Computed properties of Sr6GeN2S (P4/mmm)

Sr6GeN2S was built from Sr6CN2Te (P4/mmm; itself made from Sr3NSb by substitution) by replacing Te by S, then replacing C by Ge.

Structure relaxed by PBEsol in our DFT code. Also run on that structure: the hybrid r2SCAN0 (our DFT code). Relaxed separately: the machine-learned potential PET-MAD-S 1.6.

Computing times, on virtual CPUs of a shared Intel Xeon (Granite Rapids) server
Method | k-points | One run
PBEsol (our DFT code) | 5×5×3 | 17 s on 1 CPU
r2SCAN0 (our DFT code) | 3×3×2 | 2.5 min on 2 CPUs
PET-MAD-S 1.6 | n/a | under 1 s on 1 CPU
One run is the wall time to compute the 10-atom cell from scratch, at fixed geometry with those k-points, plus any analysis of its bands, orbitals and charges, which differs between methods.

A machine-learned potential finds that this structure, once disturbed, distorts and gains at least 57 meV per atom. The formation energy's elemental references include the S8 molecule.

data_Sr6GeN2S
_symmetry_space_group_name_H-M 'P4/mmm'
_symmetry_Int_Tables_number 123
_cell_length_a 5.039
_cell_length_b 5.039
_cell_length_c 10.171
_cell_angle_alpha 90
_cell_angle_beta 90
_cell_angle_gamma 90
loop_
_atom_site_label
_atom_site_fract_x
_atom_site_fract_y
_atom_site_fract_z
Ge1 0 0 0
N1 0.5 0.5 0.2577
Sr1 0.5 0.5 0
Sr2 0 0.5 0.2352
Sr3 0.5 0.5 0.5
S1 0 0 0.5

Property | PBEsol | r2SCAN0 | PET-MAD-S 1.6
Band gap (eV) | 0.02 | 1.45 | n/a
Formation energy (eV/atom) | −0.862 | n/a | −1.002
Volume per atom (Å³) | 25.83 | n/a | 26.45
Bulk modulus (GPa) | 48 | n/a | 49
Shear modulus (GPa) | 33 | n/a | 28
Highest TO phonon at Γ (cm⁻¹) | 426 | n/a | 456

The PBEsol gap is so narrow that the bands may be crossed or inverted. mBJ in the program VASP has no result, as it failed a test of convergence.

At 0 K, PBEsol finds it unstable, with imaginary vibration at the zone centre (down to 77i cm⁻¹).